Relaxed structures: LuFe2

In LuFe2, every Lu atom was replaced by Zr, Nb or Er. Each began in the structure of LuFe2, and the atoms and the lattice relaxed within its symmetry.

NbFe2 (Fd-3m), held on the lattice of LuFe2, spin-polarized, relaxed in PBEsol (VASP):
{"group": "Fd-3m", "origin": 2, "cell": {"a": 7.009}, "sites": [["Fe", "16c", 0, 0, 0], ["Nb", "8b", 0.125, 0.125, 0.625]]}
